Relaxed structures: TaSnS2Se2

Biaxial strain was applied to TaSnS2Se2 in the (0001) plane. Positive strain is tensile. The atoms and the rest of the lattice relaxed, so that the only stress is the imposed one.

TaSnS2Se2 (P3m1), -0.8% biaxial strain in the (0001) plane, relaxed in PBE+D3(BJ) (VASP):
{"group": "P3m1", "cell": {"a": 3.548, "c": 11.913}, "sites": [["S", "1b", "1/3", "2/3", 0.8614], ["S", "1c", "2/3", "1/3", 0.6318], ["Se", "1b", "1/3", "2/3", 0.3745], ["Se", "1c", "2/3", "1/3", 0.131], ["Sn", "1a", 0, 0, 0.9893], ["Ta", "1a", 0, 0, 0.5121]]}

TaSnS2Se2 (P3m1), -1.6% biaxial strain in the (0001) plane, relaxed in PBE+D3(BJ) (VASP):
{"group": "P3m1", "cell": {"a": 3.519, "c": 11.966}, "sites": [["S", "1b", "1/3", "2/3", 0.8611], ["S", "1c", "2/3", "1/3", 0.6323], ["Se", "1b", "1/3", "2/3", 0.3741], ["Se", "1c", "2/3", "1/3", 0.1312], ["Sn", "1a", 0, 0, 0.9893], ["Ta", "1a", 0, 0, 0.512]]}

TaSnS2Se2 (P3m1), -2.4% biaxial strain in the (0001) plane, relaxed in PBE+D3(BJ) (VASP):
{"group": "P3m1", "cell": {"a": 3.491, "c": 12.018}, "sites": [["S", "1b", "1/3", "2/3", 0.8609], ["S", "1c", "2/3", "1/3", 0.6329], ["Se", "1b", "1/3", "2/3", 0.3736], ["Se", "1c", "2/3", "1/3", 0.1315], ["Sn", "1a", 0, 0, 0.9893], ["Ta", "1a", 0, 0, 0.512]]}

TaSnS2Se2 (P3m1), -2.4% biaxial strain in the (0001) plane, other dimensions held, relaxed in PBE+D3(BJ) (VASP):
{"group": "P3m1", "cell": {"a": 3.491, "c": 11.857}, "sites": [["S", "1b", "1/3", "2/3", 0.8593], ["S", "1c", "2/3", "1/3", 0.6344], ["Se", "1b", "1/3", "2/3", 0.3721], ["Se", "1c", "2/3", "1/3", 0.133], ["Sn", "1a", 0, 0, 0.9891], ["Ta", "1a", 0, 0, 0.5121]]}
